Relaxed structures: InAs

The amount of S in strained InAs was varied, by putting it in place of one As atom in cells of 32, 16 and 8 atoms. In each cell the atoms and the lattice normal to the strained plane relaxed.

InAs (I-4m2), under -1% of biaxial strain in the (001) plane, relaxed in PBE (VASP):
{"group": "I-4m2", "cell": {"a": 4.322, "c": 6.272}, "sites": [["As", "2d", 0, 0.5, 0.75], ["In", "2a", 0, 0, 0]]}

S substituting for As in InAs (I-4m2), under -1% of biaxial strain in the (001) plane, 6.25% S, relaxed in PBE (VASP):
{"group": "I-42m", "cell": {"a": 12.223, "c": 12.589}, "sites": [["As", "2b", 0, 0, 0.5], ["As", "4c", 0, 0.5, 0], ["As", "8i", 0.2489, 0.2489, 0.9985], ["As", "16j", 0.0016, 0.2493, 0.7505], ["In", "8i", 0.1257, 0.1257, 0.6239], ["In", "8i", 0.1257, 0.1257, 0.1261], ["In", "16j", 0.1241, 0.3746, 0.3745], ["S", "2a", 0, 0, 0]]}

S substituting for As in InAs (I-4m2), under -1% of biaxial strain in the (001) plane, 12.5% S, relaxed in PBE (VASP):
{"group": "I-4m2", "cell": {"a": 8.643, "c": 12.625}, "sites": [["As", "2a", 0, 0, 0], ["As", "4f", 0, 0.5, 0.5012], ["As", "8h", 0.2479, 0.2521, 0.75], ["In", "8i", 0, 0.2489, 0.8759], ["In", "8i", 0, 0.2523, 0.3734], ["S", "2b", 0, 0, 0.5]]}

S substituting for As in InAs (I-4m2), under -1% of biaxial strain in the (001) plane, 25% S, relaxed in PBE (VASP):
{"group": "I-42m", "cell": {"a": 6.112, "c": 12.722}, "sites": [["As", "2b", 0, 0, 0.5], ["As", "4d", 0, 0.5, 0.25], ["In", "8i", 0.2495, 0.2495, 0.8747], ["S", "2a", 0, 0, 0]]}
